Sr2MnMoO6 (I4/m)

The starting structure is Materials Project mp-1095141.

The geometry is from PBEsol (VASP, 520 eV cutoff) under symmetry constraints. Values from the machine-learned potential PET-OMat-S follow a separate relaxation.

Computing times, on virtual CPUs of a shared AMD EPYC server
Method | k-points | One run
PBEsol (VASP) | 7×7×7 | 5.9 min on 8 CPUs
MS0 (VASP) | 7×7×7 | 13 min on 4 CPUs
HSE06 (VASP) | 4×4×4 | 71 min on 16 CPUs
RPA@r2SCAN (VASP) | n/a | 4.9 h on 16 CPUs
PET-OMat-S | n/a | under 1 s on 1 CPU
One run is the wall time to compute the 10-atom cell from scratch, at fixed geometry with those k-points, plus any analysis of its bands, orbitals and charges, which differs between methods. The RPA's time for a cell covers about twenty starts of its program, on the primitive cell and several k-meshes, which count as one run.

PBEsol often misses the gap of magnetic compounds like this one. The spins were started parallel, and another order may lie lower.

The crystal is tetragonal (I4/m). Its primitive cell in POSCAR format:
Sr2MnMoO6
1.0
-2.7347 2.7347 3.8785
2.7347 -2.7347 3.8785
2.7347 2.7347 -3.8785
O Mn Sr Mo
6 1 2 1
Direct
0.2482 0.2482 0
0.7518 0.7518 0
0.2642 0.2319 0.4961
0.7358 0.7681 0.5039
0.2319 0.7358 0.9677
0.7681 0.2642 0.0323
0 0 0
0.75 0.25 0.5
0.25 0.75 0.5
0.5 0.5 0

Volume per atom (Å³): PET-OMat-S gives 13.21

PBEsol+DMFT in the program w2dynamics has no result, as it moved more charge than its fixed density allows.

A sample of this composition has been made, with a cell that fits P21/c (Muñoz et al., 2002).

At 0 K, PET-OMat-S finds it unstable, with imaginary vibration at the zone centre (down to 44i cm⁻¹). The RPA's numerical error is about 5 meV per atom in a crystal with a clear gap and 15 in one without (40 in a magnetic metal), or at times three times that, so it doesn't resolve smaller differences. Its formation energies count from magnetic elements whose own energies can be 0.1 to 0.2 eV per atom off. In RPA@r2SCAN (VASP), at the PBEsol geometry and so with some strain energy, this crystal's formation energy from the elements is −2.560 eV/atom. The formation energy's elemental references include antiferromagnetic fcc Mn.